Monoclinic K2CrMnF8 from first principles

The starting structure is that of RbMnF4 (P21/c), with the Mn on one of its sites replaced by Cr, and Rb replaced by K.

Method
VASP relaxed the atoms and the lattice in PBE+U, with PBE PAW potentials (F, K_sv, Cr_pv, Mn_pv), a 520 eV cutoff, Gaussian smearing of 0.05 eV, U = 3.7 eV on Cr d, U = 3.9 eV on Mn d and 4×3×3 k-points along the computed cell's own vectors. r2SCAN was run once at that geometry, with no U, from the same starting spins. Its potential for Cr has the 3p shell in the core. The spins are collinear and spin–orbit coupling is left out, so no moment has an orbital part. An atom's moment is the part within a sphere round it, so the atoms' moments needn't add up to the cell's. In a test, such moments on V to Ni lay typically 0.2 to 0.4 μB from measured ordered moments. In a test, a search of spin orders like the one below ended with antiparallel spins for three in four known antiferromagnets, and with parallel ones for seven in eight ferromagnets.

Computing times, on virtual CPUs of a shared Intel Xeon server
Method | k-points | Work | Runs | Total CPU time
PBE+U (VASP) | 4×3×3 | 1 cell of 24 atoms, relaxed | 4 | 3 h
r2SCAN (VASP) | 4×3×3 | 1 cell of 24 atoms, fixed geometry | 1 | 1.8 h
A total includes any relaxation, mostly from another method's geometry, and further runs for band edges, spin states, other properties or references, whose cells and meshes can differ.

The PBE+U formation energy is against the pure elements, each relaxed by the same method but with no U on Cr or Mn. It includes the fitted corrections of Wang et al. (2021) that the Materials Project uses: −0.462 eV for each F, −1.999 eV for each Cr and −1.668 eV for each Mn. In a test on known compounds, such values lay typically 0.05 eV per atom from measured enthalpies, and over 0.18 in one case of ten. It doesn't show whether the crystal is stable against other compounds.

Structure
The crystal is monoclinic (P21/c). Its 24-atom cell in fractional coordinates:
a, b, c = 6.036, 7.709, 7.715 Å; α, β, γ = 90°, 90.99°, 90°
F 0.707 0.9275 0.9359
F 0.7138 0.9432 0.5507
F 0.2862 0.4432 0.9493
F 0.2862 0.0568 0.4493
F 0.8927 0.2431 0.9957
F 0.1073 0.7431 0.5043
F 0.1073 0.7569 0.0043
F 0.8927 0.2569 0.4957
F 0.0887 0.0187 0.7543
F 0.9113 0.5187 0.7457
F 0.9113 0.9813 0.2457
F 0.0887 0.4813 0.2543
F 0.707 0.5725 0.4359
F 0.293 0.4275 0.5641
F 0.293 0.0725 0.0641
F 0.7138 0.5568 0.0507
K 0.5011 0.3093 0.264
K 0.4989 0.8093 0.236
K 0.4989 0.6907 0.736
K 0.5011 0.1907 0.764
Cr 0 0 0
Cr 0 0.5 0.5
Mn 0 0 0.5
Mn 0 0.5 0

Spin moments in μB, in the same order of atoms:
PBE+U: 0.01 −0.01 −0.01 −0.01 0.02 0.02 0.02 0.02 0.01 0.01 0.01 0.01 0.01 0.01 0.01 −0.01 0.00 0.00 0.00 0.00 2.93 2.93 3.84 3.84
r2SCAN: 0.02 0.01 0.01 0.01 0.03 0.03 0.03 0.03 0.03 0.03 0.03 0.03 0.02 0.02 0.02 0.01 0.00 0.00 0.00 0.00 2.89 2.89 3.75 3.75

Results
Property | Method and value
Net spin moment of the 24-atom cell | PBE+U gives 14.00 μB, r2SCAN gives 14.01 μB
Formation energy | PBE+U gives −3.037 eV/atom
Volume | PBE+U gives 14.96 Å³ per atom

In PBE+U the state given has parallel spins, and a gap at the computed k-points. Its spins started with sizes of 4 μB on Cr and 5 μB on Mn. The crystal was first relaxed from a start with parallel spins, and two other patterns of signs were then tried at that geometry. The first state is the one given. The nearest other had antiparallel spins that don't cancel, with a net moment of 6.00 μB for this cell, and lay 3 meV per atom of Cr or Mn above it. So small a difference leaves the true order open. The relaxation kept the symmetry of the atoms and their starting spins. Any distortions of under 0.02 Å were then averaged out.